Crystal record: Ga8SnGeO16 (P-1)

The starting structure is that of Ga4GeO8 (C2/m), with half of the Ge replaced by Sn in one ordered arrangement.

How was it computed?
r2SCAN: meta-GGA DFT (VASP), gave the structure
HSE06@PBE: hybrid DFT (GPAW), at the r2SCAN geometry
PBEsol: plane-wave DFT (Quantum ESPRESSO), relaxed for itself

Computing times, on virtual CPUs of a shared Intel Xeon server
Method | k-points | One run
r2SCAN (VASP) | 4×4×3 | not given
PBEsol (Quantum ESPRESSO) | 4×4×3 | 6.9 min on 16 CPUs
SCAN (VASP) | 4×4×3 | not given
HSE06@PBE (GPAW) | 2×2×2 | not given
One run is the wall time to compute the 26-atom cell from scratch, at fixed geometry with those k-points, plus any analysis of its bands, orbitals and charges, which differs between methods.

Where are the atoms?
data_Ga8SnGeO16
_symmetry_space_group_name_H-M 'P-1'
_symmetry_Int_Tables_number 2
_cell_length_a 6.116
_cell_length_b 6.294
_cell_length_c 8.044
_cell_angle_alpha 82.01
_cell_angle_beta 79.07
_cell_angle_gamma 75.95
loop_
_atom_site_label
_atom_site_fract_x
_atom_site_fract_y
_atom_site_fract_z
O1 0.0542 0.4781 0.3079
O2 0.5524 0.4723 0.3149
O3 0.2967 0.8022 0.0764
O4 0.2361 0.1982 0.9215
O5 0.1775 0.8316 0.4593
O6 0.9144 0.1147 0.2276
O7 0.4189 0.1085 0.2154
O8 0.3234 0.17 0.537
Ga1 0.2708 0.6415 0.2876
Ga2 0.235 0.361 0.7111
Ga3 0.1227 0.1558 0.3637
Ga4 0.6177 0.1552 0.3634
Ge1 0.5 0 0
Sn1 0 0 0

What does the calculation predict?
Property | Method and value
Band gap (eV) | r2SCAN gives 2.84, HSE06@PBE gives 3.96, PBEsol gives 2.18
Formation energy (eV/atom) | r2SCAN gives −2.048, PBEsol gives −1.881
Volume per atom (Å³) | r2SCAN gives 11.29, PBEsol gives 11.27
Harmonic-mean electron mass (m_e) | r2SCAN gives 0.274, PBEsol gives 0.258

In r2SCAN the gap is nearly direct; the valence edge is mainly O p; the conduction edge is mainly Ga s and O s.

What is known of its stability?
At 0 K, the machine-learned potential MACE-MPA-0+D3(BJ) finds no imaginary vibration at the zone centre.